Relaxed structures: MoP

A uniaxial stress strained MoP along [1-100]. Positive strain is tensile. The atoms and the rest of the lattice relaxed, so that the only stress is the imposed one.

MoP (P63/mmc), -3% uniaxial strain along [1-100], relaxed in PBEsol (VASP):
{"group": "Cmcm", "cell": {"a": 3.229, "b": 5.382, "c": 12.837}, "sites": [["Mo", "4a", 0, 0, 0], ["Mo", "4c", 0, 0.0005, 0.75], ["P", "8f", 0, 0.338, 0.6259]]}

MoP (P63/mmc), -1.5% uniaxial strain along [1-100], relaxed in PBEsol (VASP):
{"group": "Cmcm", "cell": {"a": 3.216, "b": 5.466, "c": 12.787}, "sites": [["Mo", "4a", 0, 0, 0], ["Mo", "4c", 0, 0.0003, 0.75], ["P", "8f", 0, 0.3356, 0.6259]]}

MoP (P63/mmc), +1.5% uniaxial strain along [1-100], relaxed in PBEsol (VASP):
{"group": "Cmcm", "cell": {"a": 3.193, "b": 5.632, "c": 12.687}, "sites": [["Mo", "4a", 0, 0, 0], ["Mo", "4c", 0, 0.0003, 0.75], ["P", "8f", 0, 0.3312, 0.126]]}

MoP (P63/mmc), +3% uniaxial strain along [1-100], relaxed in PBEsol (VASP):
{"group": "Cmcm", "cell": {"a": 3.183, "b": 5.715, "c": 12.636}, "sites": [["Mo", "4a", 0, 0, 0], ["Mo", "4c", 0, 0.0007, 0.75], ["P", "8f", 0, 0.3293, 0.126]]}

MoP (P63/mmc), +3% uniaxial strain along [1-100], other dimensions held, relaxed in PBEsol (VASP):
{"group": "Cmcm", "cell": {"a": 3.204, "b": 5.715, "c": 12.737}, "sites": [["Mo", "4a", 0, 0, 0], ["Mo", "4c", 0, 0.0006, 0.75], ["P", "8f", 0, 0.3301, 0.1261]]}
